Trigonal Ga3Sn2 from first principles

The starting structure is a calculated one from the Alexandria database (agm005529777).

How was it computed?
We optimised the atoms and lattice with plane-wave PBEsol in our DFT code, keeping the symmetry. For comparison we relaxed it with the hybrid HSE06 (our DFT code) and the machine-learned potential MACE-MPA-0.

Computing times, on virtual CPUs of a shared AMD EPYC server
Method | k-points | One run
PBEsol (our DFT code) | 10×10×10 | 39 s on 1 CPU
r2SCAN-L (VASP) | 10×10×10 | not given
r2SCAN (GPAW) | 10×10×10 | not given
HSE06 (our DFT code) | 8×8×8 | 41 s on 6 CPUs
MACE-MPA-0 | n/a | under 1 s on 1 CPU
One run is the wall time to compute the 5-atom cell from scratch, at fixed geometry with those k-points, plus any analysis of its bands, orbitals and charges, which differs between methods.

A machine-learned potential finds that this structure, once disturbed, distorts and gains at least 31 meV per atom. PBEsol: This metal's shear constants change too much with the k-mesh or smearing to give. HSE06 tends to make a metal's bands too wide and its moments too large, so a GGA is often nearer to measurement. The density of states is a broadened average over interpolated bands, and can be 20% or more from the value at the Fermi level itself.

Where are the atoms?
The crystal is trigonal (R-3m). Its primitive cell in POSCAR format:
Ga3Sn2
1.0
-4.0344 0 0
2.0172 -3.4939 0
2.0172 1.1646 7.8347
Ga Sn
3 2
Direct
0 0 0
0.7735 0.3868 0.1603
0.2265 0.6132 0.8397
0.4181 0.209 0.6271
0.5819 0.791 0.3729

What does the calculation predict?
Property | Method and value
Formation energy (eV/atom) | PBEsol gives 0.045, HSE06 gives 0.136, MACE-MPA-0 gives 0.047
Volume per atom (Å³) | PBEsol gives 22.09, HSE06 gives 22.85, MACE-MPA-0 gives 23.30
Bulk modulus (GPa) | PBEsol gives 57
Density of states at E_F (states/eV per atom) | PBEsol gives 0.44, HSE06 gives 0.40
Highest phonon at Γ (cm⁻¹) | PBEsol gives 170, MACE-MPA-0 gives 147

It has no band gap in PBEsol, and the states at the Fermi level are mainly Sn p and Ga p. It has none in HSE06 either.

What is known of its stability?
At 0 K, PBEsol finds no imaginary vibration at the zone centre, though MACE-MPA-0 finds almost no stiffness against one strain. In PBEsol it is unstable against its elements.